Relaxed structures: TiSiO4

The amount of N in TiSiO4 was varied, by putting it in place of one O atom (site 5 of 5) in cells of 36 and 12 atoms. In each cell the atoms and the lattice relaxed.

N substituting for O (site 5 of 5) in TiSiO4 (C2), 4.17% N, spin-polarized, relaxed in PBEsol:
36
Lattice="-0.0027 -9.6824 0.0415 -8.4183 -4.8435 0.0216 2.8079 4.881 -9.1091" pbc="T T T"
O 2.673 -1.664 -9.057
O -2.62 -1.735 -9.048
Si -0.014 -6.386 -7.48
Si -5.649 -6.437 -7.425
Si -2.77 -1.62 -7.444
O 1.331 2.509 -7.063
O -1.331 -7.188 -6.968
O -4.133 -2.354 -6.957
O -2.811 -0.054 -7.012
O -4.29 -7.184 -6.941
O -5.628 -4.89 -6.936
O -0.011 -4.889 -6.846
O -1.482 -2.338 -6.758
O 1.473 -2.347 -6.817
Ti -2.806 -8.037 -6.391
Ti -5.632 -3.175 -6.381
Ti 0.004 -3.201 -6.233
O -2.787 -8.049 -4.592
O -5.678 -3.126 -4.593
O 0.035 -3.243 -4.429
Ti -2.79 -8.063 -2.796
Ti -5.625 -3.146 -2.769
Ti 0.008 -3.229 -2.635
O -2.777 -9.764 -2.222
O -4.277 -7.239 -2.205
O -1.341 -7.192 -2.197
O -4.107 -2.369 -2.191
N -5.592 -4.892 -2.128
O -1.466 -2.381 -2.067
O -7.119 -12.083 -2.05
O -6.952 -7.209 -2.004
O 0.021 -4.921 -2.033
Si -0.037 -6.471 -1.553
Si -2.804 -1.575 -1.627
Si -5.565 -6.501 -1.544
O -2.877 -11.144 0.02

N substituting for O (site 5 of 5) in TiSiO4 (C2), 12.5% N, spin-polarized, relaxed in PBEsol:
12
Lattice="2.8183 4.8463 -0.0246 2.8188 -4.8466 0.0248 -0.0004 0.0468 -9.1727" pbc="T T T"
O 2.807 -1.607 -9.141
Si 2.81 -1.587 -7.524
O 1.477 -2.343 -6.984
O 4.144 -2.345 -6.987
O 2.812 -0.047 -7.008
Ti 2.81 1.659 -6.437
O 2.809 1.659 -4.641
Ti 2.826 1.686 -2.828
N 2.825 -0.04 -2.178
O 1.514 -2.403 -2.148
O 4.161 -2.389 -2.117
Si 2.827 -1.634 -1.58
